Hexagonal Ta2NbP3 from first principles

Ta2NbP3 was modelled from Ta2NbN3 (P-62c; itself made from TaN by substitution) by replacing N by P.

The geometry is from PBEsol (420 eV cutoff) under symmetry constraints. Values from the machine-learned potential PET-OMat-S and r2SCAN follow a separate relaxation.

Computing times, on virtual CPUs of a shared Intel Xeon (Granite Rapids) server
Method | k-points | One run
PBEsol | 6×6×4 | 93 s on 1 CPU
r2SCAN | 6×6×4 | 56 s on 1 CPU
PET-OMat-S | n/a | under 1 s on 1 CPU
One run is the wall time to compute the 12-atom cell from scratch, at fixed geometry with those k-points, plus any analysis of its bands, orbitals and charges, which differs between methods.

A machine-learned potential finds that this structure, once disturbed, distorts and gains at least 304 meV per atom. The density of states is a broadened average over interpolated bands, and can be 20% or more from the value at the Fermi level itself. The formation energy's elemental references include orthorhombic P.

Method | Formation energy (eV/atom) | Volume per atom (Å³) | Bulk modulus (GPa) | Density of states within 0.4 eV of E_F (states/eV per atom)
PBEsol | −0.431 | 17.54 | 166 | 0.37
PET-OMat-S | −0.354 | 18.04 | 156 | n/a
r2SCAN | −0.473 | 17.92 | n/a | 0.35

It has no band gap in PBEsol, and the states at the Fermi level are mainly Ta d and Nb d.

At 0 K, PBEsol finds it unstable, with imaginary vibration at the zone centre (down to 69i cm⁻¹).

The crystal is hexagonal (P-62c). Its primitive cell in JSON:
{"lattice_angstrom": [[6.1523, 0.0, 0.0], [-3.0761, 5.328, 0.0], [0.0, 0.0, 6.4203]], "species": ["P", "P", "P", "P", "P", "P", "Nb", "Nb", "Ta", "Ta", "Ta", "Ta"], "fractional": [[0.3872, 0.0, 0.0], [0.6128, 0.6128, 0.0], [0.0, 0.3872, 0.0], [0.3872, 0.0, 0.5], [0.6128, 0.6128, 0.5], [0.0, 0.3872, 0.5], [0.6667, 0.3333, 0.25], [0.3333, 0.6667, 0.75], [0.0, 0.0, 0.0], [0.3333, 0.6667, 0.25], [0.0, 0.0, 0.5], [0.6667, 0.3333, 0.75]]}